Relaxed structures: CoAl4

One point defect at a time was put into CoAl4: Al vacancy (13-fold site); Al-on-Co antisite; C interstitial. The perfect cell has 25 atoms. Its lattice was held, and the atoms relaxed.

A neutral Al vacancy (13-fold site) in CoAl4 (I4/mmm), 25-atom cell, relaxed in r2SCAN:
{"group": "I4", "cell": {"a": 6.144, "c": 18.783}, "sites": [["Al", "2a", 0, 0, 0.2044], ["Al", "2a", 0, 0, 0.5926], ["Al", "2a", 0, 0, 0.8241], ["Al", "8c", 0.0978, 0.3, 0.707], ["Al", "8c", 0.0982, 0.3003, 0.3227], ["Al", "8c", 0.1005, 0.2996, 0.0914], ["Al", "8c", 0.1093, 0.3039, 0.4786], ["Co", "2a", 0, 0, 0.4015], ["Co", "8c", 0.101, 0.3005, 0.9001]]}

A neutral Al vacancy (13-fold site) in CoAl4 (I4/mmm), 25-atom cell, relaxed in PBEsol:
{"group": "I4", "cell": {"a": 6.159, "c": 18.832}, "sites": [["Al", "2a", 0, 0, 0.2049], ["Al", "2a", 0, 0, 0.5923], ["Al", "2a", 0, 0, 0.8251], ["Al", "8c", 0.0977, 0.3001, 0.7073], ["Al", "8c", 0.0983, 0.3001, 0.3232], ["Al", "8c", 0.0999, 0.2989, 0.0906], ["Al", "8c", 0.1107, 0.3043, 0.4782], ["Co", "2a", 0, 0, 0.4019], ["Co", "8c", 0.1009, 0.3007, 0.9]]}

A neutral Al-on-Co antisite in CoAl4 (I4/mmm), 25-atom cell, relaxed in r2SCAN:
{"group": "I4/m", "cell": {"a": 6.144, "c": 18.783}, "sites": [["Al", "2a", 0, 0, 0], ["Al", "4e", 0, 0, 0.1919], ["Al", "4e", 0, 0, 0.4228], ["Al", "16i", 0.0985, 0.2984, 0.3043], ["Al", "16i", 0.1076, 0.3122, 0.0851], ["Co", "8h", 0.1085, 0.3069, 0.5]]}

A neutral Al-on-Co antisite in CoAl4 (I4/mmm), 25-atom cell, relaxed in PBEsol:
{"group": "I4/m", "cell": {"a": 6.159, "c": 18.832}, "sites": [["Al", "2a", 0, 0, 0], ["Al", "4e", 0, 0, 0.1914], ["Al", "4e", 0, 0, 0.4239], ["Al", "16i", 0.0984, 0.2982, 0.3044], ["Al", "16i", 0.1082, 0.3129, 0.0847], ["Co", "8h", 0.1095, 0.3077, 0.5]]}

A neutral C interstitial in CoAl4 (I4/mmm), 25-atom cell, relaxed in r2SCAN:
{"group": "I4", "cell": {"a": 6.144, "c": 18.783}, "sites": [["Al", "2a", 0, 0, 0.2067], ["Al", "2a", 0, 0, 0.5935], ["Al", "2a", 0, 0, 0.8198], ["Al", "2a", 0, 0, 0.9783], ["Al", "8c", 0.0942, 0.297, 0.7087], ["Al", "8c", 0.0942, 0.2976, 0.4781], ["Al", "8c", 0.0993, 0.3023, 0.3203], ["Al", "8c", 0.11, 0.3119, 0.0938], ["C", "2a", 0, 0, 0.091], ["Co", "2a", 0, 0, 0.3972], ["Co", "8c", 0.1006, 0.298, 0.9008]]}

A neutral C interstitial in CoAl4 (I4/mmm), 25-atom cell, relaxed in PBEsol:
{"group": "I4", "cell": {"a": 6.159, "c": 18.832}, "sites": [["Al", "2a", 0, 0, 0.2066], ["Al", "2a", 0, 0, 0.5931], ["Al", "2a", 0, 0, 0.8203], ["Al", "2a", 0, 0, 0.9779], ["Al", "8c", 0.0949, 0.2978, 0.4776], ["Al", "8c", 0.0955, 0.2972, 0.7091], ["Al", "8c", 0.0992, 0.3024, 0.321], ["Al", "8c", 0.1108, 0.3125, 0.0934], ["C", "2a", 0, 0, 0.0905], ["Co", "2a", 0, 0, 0.3973], ["Co", "8c", 0.1005, 0.2979, 0.9008]]}
